Relaxed structures: Ba2SiO2S2

In Ba2SiO2S2, one S atom in 8 (5-fold site) was replaced by Cl or As. All runs used one cell of 28 atoms, in which the atoms and the lattice relaxed.

Cl substituting for S (5-fold site) in Ba2SiO2S2 (P21/m), 1 in 8, spin-polarized, relaxed in HSE06:
28
Lattice="3.8952 0 7.6671 -6.6207 6.1238 0.1557 -6.6207 -6.1238 0.1557" pbc="T T T"
Ba -5.36 4.593 0.195
Ba -5.206 -1.531 0.29
S -4.342 1.501 0.603
S -10.963 1.561 0.759
Si -2 -1.531 1.392
Si -8.599 -1.531 1.836
O -1.27 -0.201 1.987
O -7.891 3.263 2.143
O -7.774 -2.871 2.233
O -7.774 -0.19 2.233
S -3.76 4.593 2.88
Ba -2.782 1.53 3.529
Cl -3.897 -1.531 3.56
Ba -9.402 1.532 3.684
Ba -0.047 -1.531 4.214
Ba -6.725 -1.531 4.495
S -5.628 -4.597 5.065
S -5.628 1.535 5.065
O -1.567 -3.2 5.805
O -1.567 0.138 5.805
O -1.617 2.806 5.799
O -8.238 0.256 5.954
Si -0.738 1.487 6.143
Si -7.359 1.575 6.298
S -4.612 4.593 7.064
S -4.933 -1.531 7.387
Ba -3.895 -4.549 7.718
Ba -3.895 1.487 7.718

Cl substituting for S (5-fold site) in Ba2SiO2S2 (P21/m), 1 in 8, spin-polarized, relaxed in PBEsol:
28
Lattice="3.8895 0 7.5519 -6.4689 6.0641 0.0811 -6.4689 -6.0641 0.0811" pbc="T T T"
Ba -5.296 4.548 0.27
Ba -5.146 -1.516 0.354
S -4.206 1.494 0.618
S -10.675 1.538 0.699
Si -1.963 -1.516 1.33
Si -8.357 -1.516 1.649
O -1.151 -0.192 1.878
O -7.48 -2.852 2.009
O -7.48 -0.18 2.009
O -7.62 3.224 1.959
S -3.579 4.548 2.889
Ba -2.602 1.52 3.399
Cl -3.684 -1.516 3.504
Ba -9.071 1.512 3.48
Ba -0.046 -1.516 4.167
Ba -6.56 -1.516 4.351
S -5.487 -4.55 4.79
S -5.487 1.518 4.79
O -1.545 -3.171 5.744
O -1.545 0.139 5.744
O -1.575 2.805 5.738
O -8.044 0.227 5.819
Si -0.665 1.481 6.054
Si -7.134 1.551 6.135
S -4.529 4.548 6.803
S -4.799 -1.516 7.1
Ba -3.709 -4.509 7.399
Ba -3.709 1.477 7.399

Cl substituting for S (5-fold site) in Ba2SiO2S2 (P21/m), 1 in 8, spin-polarized, relaxed in r2SCAN:
28
Lattice="3.9317 0 7.6412 -6.5543 6.1495 0.0899 -6.5543 -6.1495 0.0899" pbc="T T T"
Ba -5.345 4.612 0.258
Ba -5.216 -1.537 0.36
S -4.271 1.51 0.596
S -10.825 1.564 0.686
Si -1.962 -1.537 1.327
Si -8.455 -1.537 1.695
O -1.184 -0.214 1.893
O -7.738 3.289 1.982
O -7.591 -2.87 2.054
O -7.591 -0.204 2.054
S -3.611 4.612 2.903
Ba -2.656 1.534 3.438
Ba -9.21 1.541 3.528
Cl -3.747 -1.537 3.596
Ba -0.063 -1.537 4.215
Ba -6.653 -1.537 4.421
S -5.588 -4.62 4.88
S -5.588 1.545 4.88
O -1.559 -3.231 5.816
O -1.559 0.156 5.816
O -1.592 2.816 5.806
O -8.146 0.258 5.896
Si -0.693 1.497 6.12
Si -7.248 1.578 6.21
S -4.563 4.612 6.909
S -4.85 -1.537 7.234
Ba -3.763 -4.569 7.505
Ba -3.763 1.495 7.505

As substituting for S (5-fold site) in Ba2SiO2S2 (P21/m), 1 in 8, spin-polarized, relaxed in HSE06:
28
Lattice="4.0576 0 7.6902 -6.6206 6.1573 0.0167 -6.6206 -6.1573 0.0167" pbc="T T T"
Ba -5.423 -1.539 0.151
Ba -5.408 4.618 0.222
S -4.362 1.517 0.541
S -10.983 1.561 0.558
Si -1.899 -1.539 1.531
Si -8.571 -1.539 1.621
O -1.039 -0.201 1.891
O -7.66 3.28 1.907
O -7.723 -2.874 1.99
O -7.723 -0.204 1.99
S -3.679 4.618 2.866
As -3.709 -1.539 2.977
Ba -9.225 1.47 3.487
Ba -2.604 1.609 3.47
Ba 0.023 -1.539 4.237
Ba -6.623 -1.539 4.315
S -5.525 -4.597 4.863
S -5.525 1.518 4.863
O -1.481 -3.292 5.751
O -8.119 0.219 5.795
O -1.481 0.213 5.751
O -1.499 2.86 5.778
Si -7.237 1.543 6.137
Si -0.616 1.536 6.12
S 1.867 -1.539 7.101
S -4.808 -1.539 7.205
Ba -3.768 -4.618 7.506
Ba -3.768 1.539 7.506

As substituting for S (5-fold site) in Ba2SiO2S2 (P21/m), 1 in 8, spin-polarized, relaxed in PBEsol:
28
Lattice="3.9894 0 7.5738 -6.5089 6.0903 0.0163 -6.5089 -6.0903 0.0163" pbc="T T T"
Ba -5.348 -1.523 0.209
Ba -5.339 4.568 0.263
S -10.764 1.543 0.606
S -4.255 1.503 0.59
Si -1.89 -1.523 1.5
Si -8.426 -1.523 1.56
O -0.994 -0.182 1.842
O -7.545 -2.859 1.911
O -7.545 -0.186 1.911
O -7.503 3.228 1.858
S -3.591 4.568 2.879
As -3.641 -1.523 3.01
Ba -9.035 1.474 3.402
Ba -2.526 1.572 3.386
Ba 0.002 -1.523 4.194
Ba -6.555 -1.523 4.259
S -5.444 -4.54 4.727
S -5.444 1.495 4.727
O -1.488 -3.238 5.696
O -8.022 0.202 5.743
O -1.488 0.192 5.696
O -1.513 2.843 5.727
Si -7.109 1.525 6.067
Si -0.6 1.52 6.051
S 1.798 -1.523 6.947
S -4.765 -1.523 7.032
Ba -3.684 -4.567 7.347
Ba -3.684 1.522 7.347

As substituting for S (5-fold site) in Ba2SiO2S2 (P21/m), 1 in 8, spin-polarized, relaxed in r2SCAN:
28
Lattice="4.0469 0 7.668 -6.5919 6.1781 0.0108 -6.5919 -6.1781 0.0108" pbc="T T T"
Ba -5.419 -1.545 0.184
Ba -5.4 4.634 0.243
S -4.331 1.526 0.554
S -10.923 1.563 0.565
Si -1.891 -1.545 1.521
Si -8.52 -1.545 1.59
O -7.654 -2.878 1.944
O -7.654 -0.211 1.944
O -1.015 -0.207 1.87
O -7.607 3.296 1.88
S -3.625 4.634 2.886
As -3.671 -1.545 3.002
Ba -9.159 1.486 3.445
Ba -2.567 1.603 3.434
Ba 0.019 -1.545 4.242
Ba -6.616 -1.545 4.307
S -5.524 -4.615 4.808
S -5.524 1.526 4.808
O -1.495 -3.308 5.754
O -8.105 0.224 5.791
O -1.495 0.219 5.754
O -1.513 2.865 5.781
Si -7.209 1.548 6.121
Si -0.617 1.541 6.11
S 1.85 -1.545 7.065
S -4.796 -1.545 7.155
Ba -3.728 -4.633 7.449
Ba -3.728 1.544 7.449
